Relaxed structures: Ga2SeS

In Ga2SeS, one Ga atom in 16 (next to 1 Ga and 3 Se) was replaced by Ge or Cd. All runs used one cell of 32 atoms, in which the atoms and the lattice relaxed.

Ge substituting for Ga (next to 1 Ga and 3 Se) in Ga2SeS (P-6m2), 1 in 16, spin-polarized, relaxed in PBE+D3(BJ) (GPAW):
{"group": "P3m1", "cell": {"a": 7.426, "c": 15.584}, "sites": [["Ga", "1a", 0, 0, 0.5815], ["Ga", "1c", "2/3", "1/3", 0.0789], ["Ga", "1c", "2/3", "1/3", 0.9209], ["Ga", "3d", 0, 0.5, 0.5796], ["Ga", "3d", 0.0027, 0.5014, 0.4225], ["Ga", "3d", 0.1667, 0.3334, 0.0789], ["Ga", "3d", 0.1667, 0.3334, 0.921], ["Ge", "1a", 0, 0, 0.4158], ["S", "1a", 0, 0, 0.1463], ["S", "1a", 0, 0, 0.854], ["S", "3d", 0.0002, 0.5001, 0.1461], ["S", "3d", 0.0002, 0.5001, 0.8538], ["Se", "1b", "1/3", "2/3", 0.3425], ["Se", "1b", "1/3", "2/3", 0.6572], ["Se", "3d", 0.3356, 0.1678, 0.6581], ["Se", "3d", 0.3434, 0.1717, 0.341]]}

Cd substituting for Ga (next to 1 Ga and 3 Se) in Ga2SeS (P-6m2), 1 in 16, spin-polarized, relaxed in PBE+D3(BJ) (GPAW):
{"group": "P3m1", "cell": {"a": 7.455, "c": 15.329}, "sites": [["Cd", "1a", 0, 0, 0.4267], ["Ga", "1a", 0, 0, 0.5902], ["Ga", "1c", "2/3", "1/3", 0.0813], ["Ga", "1c", "2/3", "1/3", 0.9204], ["Ga", "3d", 0.167, 0.3339, 0.0808], ["Ga", "3d", 0.167, 0.3341, 0.9204], ["Ga", "3d", 0.5032, 0.0064, 0.5773], ["Ga", "3d", 0.5059, 0.0118, 0.416], ["S", "1a", 0, 0, 0.1476], ["S", "1a", 0, 0, 0.8534], ["S", "3d", 0.0004, 0.5002, 0.1483], ["S", "3d", 0.5, 0, 0.8526], ["Se", "1b", "1/3", "2/3", 0.3474], ["Se", "1b", "1/3", "2/3", 0.6515], ["Se", "3d", 0.3401, 0.1701, 0.3363], ["Se", "3d", 0.3405, 0.1702, 0.6622]]}
